Relaxed structures: Si3GeSn2

In Si3GeSn2, every Sn atom was replaced by Ta or Pb. Each began in the structure of Si3GeSn2, and the atoms and the lattice relaxed within its symmetry.

Si3GeSn2 (F222), unstable to distortion according to a learned potential, relaxed in PBE:
{"group": "F222", "cell": {"a": 3.004, "b": 7.242, "c": 22.512}, "sites": [["Ge", "4d", 0.25, 0.25, 0.75], ["Si", "4b", 0, 0, 0.5], ["Si", "8h", 0.25, 0.25, 0.0678], ["Sn", "8g", 0, 0, 0.1574]]}

Si3GeTa2 (F222), unstable to distortion according to a learned potential, relaxed in PBE:
{"group": "F222", "cell": {"a": 3.127, "b": 4.941, "c": 25.736}, "sites": [["Ge", "4d", 0.25, 0.25, 0.75], ["Si", "4b", 0, 0, 0.5], ["Si", "8h", 0.25, 0.25, 0.0769], ["Ta", "8g", 0, 0, 0.1598]]}

Si3GePb2 (F222), unstable to distortion according to a learned potential, relaxed in PBE:
{"group": "F222", "cell": {"a": 3.116, "b": 7.021, "c": 24.659}, "sites": [["Ge", "4d", 0.25, 0.25, 0.75], ["Pb", "8g", 0, 0, 0.1527], ["Si", "4b", 0, 0, 0.5], ["Si", "8h", 0.25, 0.25, 0.0601]]}

Si3GePb2 (F222), held on the lattice of Si3GeSn2, relaxed in r2SCAN:
{"group": "F222", "cell": {"a": 2.987, "b": 7.233, "c": 22.201}, "sites": [["Ge", "4d", 0.25, 0.25, 0.75], ["Pb", "8g", 0, 0, 0.1575], ["Si", "4b", 0, 0, 0.5], ["Si", "8h", 0.25, 0.25, 0.0646]]}

Si3GePb2 (F222), held on the lattice of Si3GeSn2, relaxed in PBE:
{"group": "F222", "cell": {"a": 3.004, "b": 7.242, "c": 22.511}, "sites": [["Ge", "4d", 0.25, 0.25, 0.75], ["Pb", "8g", 0, 0, 0.1559], ["Si", "4b", 0, 0, 0.5], ["Si", "8h", 0.25, 0.25, 0.0632]]}
